Sr3ZnTaNbO9 (P3m1)

This crystal was derived from Sr3ZnTa2O9 (P-3m1) by replacing 50% of the Ta by Nb in an ordered pattern.

HSE06: hybrid DFT (VASP), gave the structure
r2SCAN: meta-GGA DFT (VASP), relaxed for itself
MACE-MPA-0+D3(BJ): machine-learned potential, relaxed for itself

Computing times, on virtual CPUs of a shared AMD EPYC server
Method | k-points | One run
HSE06 (VASP) | 3×3×3 | 13 min on 16 CPUs
r2SCAN (VASP) | 5×5×4 | 4.6 min on 2 CPUs
SCAN+rVV10 (VASP) | 5×5×4 | 5.6 min on 4 CPUs
mBJ (VASP) | 5×5×4 | 15 min on 2 CPUs
HSEsol (VASP) | 3×3×2 | 5 min on 16 CPUs
MACE-MPA-0+D3(BJ) | n/a | under 1 s on 1 CPU
One run is the wall time to compute the 15-atom cell from scratch, at fixed geometry with those k-points, plus any analysis of its bands, orbitals and charges, which differs between methods. Semilocal runs correct the energies, forces and stresses of HSE06 (VASP) for a coarse k-mesh, and a single run's time leaves them out.

A machine-learned potential finds that this structure, once disturbed, distorts and gains at least 14 meV per atom. The HSE06 k-mesh is coarse, which can put its gap about 0.05 eV off.

{"space_group": "P3m1 (No. 156)", "abc_angstrom": [5.672, 5.672, 6.979], "angles": [90, 90, 120], "sites": [["O", "3d", 0.0004, 0.5002, 0.0012], ["O", "3d", 0.1706, 0.3413, 0.6765], ["O", "3d", 0.3415, 0.1708, 0.3268], ["Zn", "1a", 0, 0, 0.4984], ["Sr", "1a", 0, 0, 0.0007], ["Sr", "1b", 0.3333, 0.6667, 0.3333], ["Sr", "1c", 0.6667, 0.3333, 0.6584], ["Nb", "1b", 0.3333, 0.6667, 0.8205], ["Ta", "1c", 0.6667, 0.3333, 0.1751]]}

Property | HSE06 | r2SCAN | MACE-MPA-0+D3(BJ)
Band gap (eV) | 4.67 | 3.50 | n/a
Formation energy (eV/atom) | −2.907 | −3.088 | −2.969
Volume per atom (Å³) | 12.96 | 12.99 | 13.16
Harmonic-mean electron mass (m_e) | n/a | 0.846 | n/a

In HSE06 the gap is indirect; the conduction edge is mainly Nb d and Ta d. mBJ in the program VASP disagrees on the harmonic-mean electron mass, giving 1.101 m_e.

At 0 K, MACE-MPA-0+D3(BJ) finds it unstable, with imaginary vibration at the zone centre (down to 105i cm⁻¹).